Crystal record: WMo2VS8 (Cm)

The starting structure is that of MoS2 (P6_3/mmc), with 1/4 of the Mo replaced by W and 1/4 of the Mo replaced by V in one ordered arrangement.

Structure relaxed by PBE+D3(BJ) in a DFT program.

Computing times, on virtual CPUs of a shared Intel Xeon (Granite Rapids) server
Method | k-points | One run
PBE+D3(BJ) | 9×6×9 | 4.1 min on 2 CPUs
r2SCAN | 9×6×9 | 3.2 min on 2 CPUs
One run is the wall time to compute the 12-atom cell from scratch, at fixed geometry with those k-points, plus any analysis of its bands, orbitals and charges, which differs between methods.

The density of states is a broadened average over interpolated bands, and can be 20% or more from the value at the Fermi level itself. The orbitals' densities at the program's own Fermi level add up to more than the PBE+D3(BJ) density of states. Two such values in three are over 10% too low, and some by half. The formation energy's elemental references include the S8 molecule.

The crystal is monoclinic (Cm). Its primitive cell in POSCAR format:
WMo2VS8
1.0
0 3.1496 0
-1.1047 0 5.3479
12.1898 1.5748 -0.2688
S V Mo W
8 1 2 1
Direct
0.3091 0.3587 0.3818
0.6881 0.6375 0.6239
0.441 0.226 0.1179
0.5619 0.7634 0.8761
0.8089 0.858 0.3821
0.1892 0.15 0.6217
0.9409 0.7269 0.1182
0.0608 0.2785 0.8783
0.125 0.5424 0.75
0.625 0.0403 0.75
0.3749 0.9583 0.2502
0.8751 0.46 0.2498

Formation energy (eV/atom): PBE+D3(BJ) gives −0.995
Volume per atom (Å³): PBE+D3(BJ) gives 17.03
Density of states within 0.4 eV of E_F (states/eV per atom): PBE+D3(BJ) gives 0.24

It has no band gap in PBE+D3(BJ), and the states at the Fermi level are mainly V d, Mo d and S p.